Relaxed structures: HfZr3O8

In HfZr3O8, every Hf atom was replaced by Ti or Ge. Each began in the structure of HfZr3O8, and the atoms and the lattice relaxed within its symmetry.

HfZr3O8 (I-42m), relaxed in r2SCAN+rVV10:
{"group": "I-42m", "cell": {"a": 5.074, "c": 10.392}, "sites": [["Hf", "2b", 0, 0, 0.5], ["O", "8i", 0.2487, 0.2487, 0.4008], ["O", "8i", 0.25, 0.25, 0.15], ["Zr", "2a", 0, 0, 0], ["Zr", "4d", 0, 0.5, 0.25]]}

TiZr3O8 (I-42m), relaxed in r2SCAN+rVV10:
{"group": "I-42m", "cell": {"a": 5.031, "c": 10.42}, "sites": [["O", "8i", 0.208, 0.208, 0.1563], ["O", "8i", 0.2222, 0.2222, 0.4077], ["Ti", "2b", 0, 0, 0.5], ["Zr", "2a", 0, 0, 0], ["Zr", "4d", 0, 0.5, 0.25]]}

GeZr3O8 (I-42m), relaxed in r2SCAN+rVV10:
{"group": "I-42m", "cell": {"a": 5.006, "c": 10.458}, "sites": [["Ge", "2b", 0, 0, 0.5], ["O", "8i", 0.1965, 0.1965, 0.1593], ["O", "8i", 0.2132, 0.2132, 0.4108], ["Zr", "2a", 0, 0, 0], ["Zr", "4d", 0, 0.5, 0.25]]}

GeZr3O8 (I-42m), held on the lattice of HfZr3O8, relaxed in r2SCAN:
{"group": "I-42m", "cell": {"a": 5.084, "c": 10.443}, "sites": [["Ge", "2b", 0, 0, 0.5], ["O", "8i", 0.1948, 0.1948, 0.1604], ["O", "8i", 0.2124, 0.2124, 0.4116], ["Zr", "2a", 0, 0, 0], ["Zr", "4d", 0, 0.5, 0.25]]}

GeZr3O8 (I-42m), held on the lattice of HfZr3O8, relaxed in PBEsol:
{"group": "I-42m", "cell": {"a": 5.063, "c": 10.349}, "sites": [["Ge", "2b", 0, 0, 0.5], ["O", "8i", 0.1961, 0.1961, 0.1591], ["O", "8i", 0.2138, 0.2138, 0.4098], ["Zr", "2a", 0, 0, 0], ["Zr", "4d", 0, 0.5, 0.25]]}

GeZr3O8 (I-42m), held on the lattice of HfZr3O8, relaxed in r2SCAN+rVV10:
{"group": "I-42m", "cell": {"a": 5.073, "c": 10.392}, "sites": [["Ge", "2b", 0, 0, 0.5], ["O", "8i", 0.1952, 0.1952, 0.1598], ["O", "8i", 0.2124, 0.2124, 0.4109], ["Zr", "2a", 0, 0, 0], ["Zr", "4d", 0, 0.5, 0.25]]}
